Relaxed structures: MnSe

In MnSe, every Mn atom was replaced by Mg, Ca, Fe or Pb. Each began in the structure of MnSe, and the atoms and the lattice relaxed within its symmetry.

FeSe (R-3m), spin-polarized, unstable to distortion according to a learned potential, relaxed in PBEsol (GPAW):
{"group": "R-3m", "cell": {"a": 3.303, "c": 9.889}, "sites": [["Fe", "3a", 0, 0, 0], ["Se", "3b", 0, 0, 0.5]]}

MgSe (R-3m), held on the lattice of MnSe, relaxed in PBEsol (GPAW):
{"group": "R-3m", "cell": {"a": 3.756, "c": 9.153}, "sites": [["Mg", "3a", 0, 0, 0], ["Se", "3b", 0, 0, 0.5]]}
